Na4NiPtSe4 (Cm)

Na4NiPtSe4 was built from Na2PtSe2 (Cmc21) by replacing 50% of the Pt by Ni in an ordered pattern.

VASP relaxed the cell in PBEsol, with PBE PAW potentials (Na_pv, Ni, Se, Pt), a 450 eV cutoff, Gaussian smearing of 0.02 eV. That geometry also served for the hybrid HSE06 (VASP) and PBEsol+U (Quantum ESPRESSO; U = 6 eV on Ni 3d with atomic projectors).

Computing times, on virtual CPUs of a shared Intel Xeon server
Method | k-points | One run
PBEsol (VASP) | 7×7×2 | not given
PBEsol+U (Quantum ESPRESSO) | 7×7×2 | not given
r2SCAN (GPAW) | 7×7×2 | 6 min on 8 CPUs
TASK (GPAW) | 7×7×2 | 6.2 min on 2 CPUs
LC-ωPBE (VASP) | 4×4×1 | not given
HSE06 (VASP) | 4×4×1 | not given
PBEsol+DMFT (w2dynamics) | 10×10×4 | not given
One run is the wall time to compute the 10-atom cell from scratch, at fixed geometry with those k-points, plus any analysis of its bands, orbitals and charges, which differs between methods. DMFT's k-points and times are for primitive cells, which can have fewer atoms, and one run covers its bands and all the iterations of its loop.

The properties listed below are for a state with no moment on Ni. Spin-orbit coupling is left out of the properties listed below, though the crystal holds Pt.

Property | Method and value
Band gap (eV) | PBEsol gives 0.43, HSE06 gives 1.68, PBEsol+U gives 0.68
Formation energy (eV/atom) | PBEsol gives −0.750
Volume per atom (Å³) | PBEsol gives 21.65
Bulk modulus (GPa) | PBEsol gives 36

In PBEsol the gap is indirect; the valence edge is mainly Ni d; the conduction edge is mainly Ni d and Se p. LC-ωPBE typically makes a semiconductor's gap 4.5 eV too wide. The hybrid LC-ωPBE in the program VASP disagrees on the band gap, giving 6.48 eV. Dynamical mean-field theory (PBEsol+DMFT in w2dynamics; U = 8.5 eV and J = 0.93 eV on Ni d; a static U of 3 eV on Se p) describes the paramagnet at 600 K. Such results depend on U and J, and a gap is typically 0.6 eV off. The paramagnet is an insulator, whose states are 59% Ni d just below the gap and 33% just above. It has a gap of about 0.7 eV and no large unscreened d moment.

At 0 K, PBEsol finds a vibration that is very soft or unstable, though PBEsol in the program GPAW finds no imaginary vibration at the zone centre. Its PBEsol energy of mixing from Na2PtSe2 and Na2NiSe2 in the Cmc21 structure is +6 meV/atom.

The crystal is monoclinic (Cm). Its primitive cell in extended XYZ format, in Å:
10
Lattice="1.7988 -5.3703 -0.0014 1.7988 5.3703 0.0014 0 0.0027 11.206" pbc="T T T"
Na 1.799 -4.633 0.013
Na 1.799 4.709 5.661
Na 1.799 -1.891 2.522
Na 1.799 1.798 8.193
Se 1.799 -4.822 2.919
Se 1.799 4.745 8.623
Se 1.799 -2.996 5.71
Se 1.799 3.087 11.148
Ni 1.799 -1.452 9.885
Pt 1.799 1.469 4.31